Relaxed structures: K3OI

Hydrostatic pressure was applied to K3OI. The atoms and the lattice relaxed at each pressure.

K3OI (Pm-3m), at 2 GPa, relaxed in PBEsol (VASP):
{"group": "Pm-3m", "cell": {"a": 5.132}, "sites": [["I", "1b", 0.5, 0.5, 0.5], ["K", "3d", 0, 0, 0.5], ["O", "1a", 0, 0, 0]]}

K3OI (Pm-3m), at 2 GPa, relaxed in PBEsol+D3(BJ) (GPAW):
{"group": "Pm-3m", "cell": {"a": 5.035}, "sites": [["I", "1b", 0.5, 0.5, 0.5], ["K", "3d", 0, 0, 0.5], ["O", "1a", 0, 0, 0]]}

K3OI (Pm-3m), at 2 GPa, relaxed in r2SCAN (GPAW):
{"group": "Pm-3m", "cell": {"a": 5.162}, "sites": [["I", "1b", 0.5, 0.5, 0.5], ["K", "3d", 0, 0, 0.5], ["O", "1a", 0, 0, 0]]}

K3OI (Pm-3m), at 4 GPa, relaxed in PBEsol (VASP):
{"group": "Pm-3m", "cell": {"a": 5.033}, "sites": [["I", "1b", 0.5, 0.5, 0.5], ["K", "3d", 0, 0, 0.5], ["O", "1a", 0, 0, 0]]}

K3OI (Pm-3m), at 4 GPa, relaxed in PBEsol+D3(BJ) (GPAW):
{"group": "Pm-3m", "cell": {"a": 4.948}, "sites": [["I", "1b", 0.5, 0.5, 0.5], ["K", "3d", 0, 0, 0.5], ["O", "1a", 0, 0, 0]]}

K3OI (Pm-3m), at 4 GPa, relaxed in r2SCAN (GPAW):
{"group": "Pm-3m", "cell": {"a": 5.064}, "sites": [["I", "1b", 0.5, 0.5, 0.5], ["K", "3d", 0, 0, 0.5], ["O", "1a", 0, 0, 0]]}

K3OI (Pm-3m), at 6 GPa, relaxed in PBEsol (VASP):
{"group": "Pm-3m", "cell": {"a": 4.955}, "sites": [["I", "1b", 0.5, 0.5, 0.5], ["K", "3d", 0, 0, 0.5], ["O", "1a", 0, 0, 0]]}

K3OI (Pm-3m), at 6 GPa, relaxed in PBEsol+D3(BJ) (GPAW):
{"group": "Pm-3m", "cell": {"a": 4.878}, "sites": [["I", "1b", 0.5, 0.5, 0.5], ["K", "3d", 0, 0, 0.5], ["O", "1a", 0, 0, 0]]}

K3OI (Pm-3m), at 6 GPa, relaxed in r2SCAN (GPAW):
{"group": "Pm-3m", "cell": {"a": 4.987}, "sites": [["I", "1b", 0.5, 0.5, 0.5], ["K", "3d", 0, 0, 0.5], ["O", "1a", 0, 0, 0]]}
